Computed properties of Ir4HgAl3 (P4/mmm)

This crystal was built from Ir4ZnGa3 (P4/mmm) by replacing Zn by Hg, then replacing Ga by Al.

Method
We optimised the atoms and lattice with plane-wave r2SCAN in VASP, keeping the symmetry. For comparison we relaxed it with PBEsol (Quantum ESPRESSO), the machine-learned potential MACE-MPA-0 and SCAN+rVV10 (VASP).

Computing times, on virtual CPUs of a shared Intel Xeon server
Method | k-points | One run
r2SCAN (VASP) | 9×9×6 | not given
r2SCAN (GPAW) | 9×9×6 | 2 min on 8 CPUs
PBEsol (Quantum ESPRESSO) | 9×9×6 | not given
SCAN+rVV10 (VASP) | 9×9×6 | not given
MACE-MPA-0 | n/a | under 1 s on 1 CPU
One run is the wall time to compute the 8-atom cell from scratch, at fixed geometry with those k-points, plus any analysis of its bands, orbitals and charges, which differs between methods.

SCAN+rVV10 is the meta-GGA SCAN with nonlocal correlation for dispersion forces. The density of states is a broadened average over interpolated bands, and can be 20% or more from the value at the Fermi level itself.

Structure
The crystal is tetragonal (P4/mmm). Its primitive cell in JSON:
{"lattice_angstrom": [[4.277, 0.0, 0.0], [0.0, 4.277, 0.0], [0.0, 0.0, 6.3328]], "species": ["Hg", "Al", "Al", "Al", "Ir", "Ir", "Ir", "Ir"], "fractional": [[0.0, 0.0, 0.0], [0.0, 0.0, 0.5], [0.5, 0.5, 0.0], [0.5, 0.5, 0.5], [0.0, 0.5, 0.2695], [0.0, 0.5, 0.7305], [0.5, 0.0, 0.2695], [0.5, 0.0, 0.7305]]}

Properties
Property | Method and value
Formation energy (eV/atom) | r2SCAN gives −0.558, PBEsol gives −0.492, MACE-MPA-0 gives −0.479, SCAN+rVV10 gives −0.596
Volume per atom (Å³) | r2SCAN gives 14.48, PBEsol gives 14.31, MACE-MPA-0 gives 14.75, SCAN+rVV10 gives 14.00
Bulk modulus (GPa) | MACE-MPA-0 gives 246
Density of states at E_F (states/eV per atom) | r2SCAN gives 0.21, PBEsol gives 0.30, SCAN+rVV10 gives 0.20

It has no band gap in r2SCAN, and the states at the Fermi level are mainly Ir d.

Stability
At 0 K, MACE-MPA-0 finds no imaginary vibration in a supercell of 64 atoms.